Relaxed structures: Ga5NAs4

Films of Ga5NAs4 with (100) faces were cut to different thicknesses. Each has the bulk's composition, and bare surfaces. Indices refer to the conventional cell of the ordered crystal (Imm2). The in-plane lattice was held at the bulk's, and all atoms relaxed.

The (100) surface of Ga5NAs4 (Imm2), 3.8 Å film, relaxed in r2SCAN:
20
Lattice="19.3726 0 0 0 5.3728 0 0 0 14.9222" pbc="T T F"
As 7.669 3.817 5.883
As 11.704 3.817 5.883
As 3.617 3.848 6.274
As 15.755 3.848 6.274
Ga 9.686 2.756 6.707
Ga 5.732 2.895 7.042
Ga 13.64 2.895 7.042
Ga 7.983 0.284 7.374
Ga 11.39 0.284 7.374
N 0 3.763 7.438
N 9.686 1.076 7.484
Ga 1.704 2.971 7.548
Ga 17.669 2.971 7.548
Ga 3.954 0.208 7.88
Ga 15.419 0.208 7.88
Ga 0 0.069 8.215
As 6.069 1.162 8.648
As 13.304 1.162 8.648
As 2.018 1.131 9.04
As 17.355 1.131 9.04

The (100) surface of Ga5NAs4 (Imm2), 3.8 Å film, relaxed in PBEsol:
20
Lattice="19.3467 0 0 0 5.3619 0 0 0 14.9222" pbc="T T F"
As 7.656 3.807 5.894
As 11.691 3.807 5.894
As 3.621 3.828 6.246
As 15.726 3.828 6.246
Ga 9.673 2.761 6.747
Ga 5.722 2.891 7.073
Ga 13.625 2.891 7.073
Ga 7.968 0.288 7.389
Ga 11.379 0.288 7.389
N 0 3.759 7.397
N 9.673 1.078 7.525
Ga 1.706 2.969 7.533
Ga 17.641 2.969 7.533
Ga 3.951 0.21 7.849
Ga 15.395 0.21 7.849
Ga 0 0.08 8.175
As 6.053 1.147 8.676
As 13.294 1.147 8.676
As 2.018 1.126 9.028
As 17.329 1.126 9.028

The (100) surface of Ga5NAs4 (Imm2), 5.8 Å film, relaxed in r2SCAN:
30
Lattice="19.3726 0 0 0 5.3728 0 0 0 16.8439" pbc="T T F"
As 3.707 4.131 6.127
As 15.666 4.131 6.127
As 7.866 4.005 6.25
As 11.506 4.005 6.25
Ga 1.667 2.985 6.796
Ga 5.732 2.962 6.772
Ga 13.64 2.962 6.772
Ga 17.706 2.985 6.796
N 0 3.827 6.815
Ga 9.686 2.554 6.985
As 1.872 1.153 8.422
As 5.891 1.178 8.422
N 9.686 1.171 8.422
As 13.481 1.178 8.422
As 17.501 1.153 8.422
Ga 0 4.95 8.422
Ga 3.871 5.143 8.422
Ga 15.502 5.143 8.422
Ga 8.063 5.29 8.422
Ga 11.31 5.29 8.422
Ga 9.686 2.554 9.859
Ga 1.667 2.985 10.048
Ga 17.706 2.985 10.048
N 0 3.827 10.029
Ga 5.732 2.962 10.072
Ga 13.64 2.962 10.072
As 7.866 4.005 10.594
As 11.506 4.005 10.594
As 3.707 4.131 10.717
As 15.666 4.131 10.717

The (100) surface of Ga5NAs4 (Imm2), 5.8 Å film, relaxed in PBEsol:
30
Lattice="19.3467 0 0 0 5.3619 0 0 0 16.8439" pbc="T T F"
As 3.701 4.133 6.12
As 15.646 4.133 6.12
As 7.861 4.013 6.245
As 11.485 4.013 6.245
Ga 1.671 2.974 6.804
Ga 5.726 2.966 6.788
Ga 13.621 2.966 6.788
Ga 17.676 2.974 6.804
N 0 3.819 6.802
Ga 9.673 2.557 6.994
As 1.877 1.135 8.422
As 17.469 1.135 8.422
As 5.893 1.165 8.422
N 9.673 1.169 8.422
As 13.454 1.165 8.422
Ga 0 4.923 8.422
Ga 3.878 5.104 8.422
Ga 15.469 5.104 8.422
Ga 8.066 5.269 8.422
Ga 11.281 5.269 8.422
Ga 9.673 2.557 9.85
Ga 1.671 2.974 10.04
Ga 17.676 2.974 10.04
N 0 3.819 10.041
Ga 5.726 2.966 10.055
Ga 13.621 2.966 10.055
As 7.861 4.013 10.599
As 11.485 4.013 10.599
As 3.701 4.133 10.723
As 15.646 4.133 10.723

The (100) surface of Ga5NAs4 (Imm2), 7.7 Å film, relaxed in r2SCAN:
40
Lattice="19.3726 0 0 0 5.3728 0 0 0 18.7656" pbc="T T F"
As 7.86 3.992 6.128
As 11.512 3.992 6.128
As 3.635 4.136 6.126
As 15.737 4.136 6.126
Ga 5.711 3.049 6.801
Ga 13.662 3.049 6.801
Ga 9.686 2.629 7.018
Ga 1.667 3.006 7.008
Ga 17.706 3.006 7.008
N 0 3.842 7.1
Ga 8.052 0.012 8.173
Ga 11.321 0.012 8.173
N 9.686 1.191 8.336
Ga 3.871 5.26 8.315
Ga 15.501 5.26 8.315
As 5.9 1.239 8.376
As 13.473 1.239 8.376
As 1.844 1.203 8.585
As 17.529 1.203 8.585
Ga 0 4.956 8.642
Ga 9.686 2.269 10.123
As 7.842 3.889 10.18
As 11.53 3.889 10.18
N 0 3.878 10.43
As 3.787 3.926 10.39
As 15.586 3.926 10.39
Ga 5.815 2.574 10.45
Ga 13.558 2.574 10.45
Ga 1.635 2.699 10.592
Ga 17.738 2.699 10.592
N 9.686 1.156 11.665
Ga 0 5.315 11.748
Ga 8.02 0.32 11.757
Ga 11.353 0.32 11.757
Ga 3.976 0.363 11.965
Ga 15.397 0.363 11.965
As 1.826 1.305 12.637
As 17.547 1.305 12.637
As 6.051 1.45 12.64
As 13.322 1.45 12.64

The (100) surface of Ga5NAs4 (Imm2), 7.7 Å film, relaxed in PBEsol:
40
Lattice="19.3467 0 0 0 5.3619 0 0 0 18.7656" pbc="T T F"
As 7.86 3.993 6.133
As 11.487 3.993 6.133
As 3.633 4.135 6.113
As 15.714 4.135 6.113
Ga 5.706 3.059 6.827
Ga 13.641 3.059 6.827
Ga 1.671 3 7.009
Ga 17.676 3 7.009
Ga 9.673 2.634 7.052
N 0 3.839 7.073
Ga 8.049 0.008 8.185
Ga 11.298 0.008 8.185
Ga 3.874 5.237 8.31
Ga 15.473 5.237 8.31
As 5.899 1.23 8.384
N 9.673 1.186 8.356
As 13.447 1.23 8.384
As 1.845 1.192 8.584
As 17.502 1.192 8.584
Ga 0 4.934 8.631
Ga 9.673 2.253 10.134
As 7.829 3.873 10.182
As 11.518 3.873 10.182
N 0 3.867 10.409
As 3.774 3.911 10.381
As 15.573 3.911 10.381
Ga 5.799 2.556 10.455
Ga 13.547 2.556 10.455
Ga 1.624 2.688 10.581
Ga 17.722 2.688 10.581
N 9.673 1.158 11.692
Ga 0 5.315 11.713
Ga 8.002 0.319 11.756
Ga 11.345 0.319 11.756
Ga 3.967 0.378 11.938
Ga 15.379 0.378 11.938
As 1.813 1.312 12.633
As 17.533 1.312 12.633
As 6.04 1.454 12.653
As 13.307 1.454 12.653
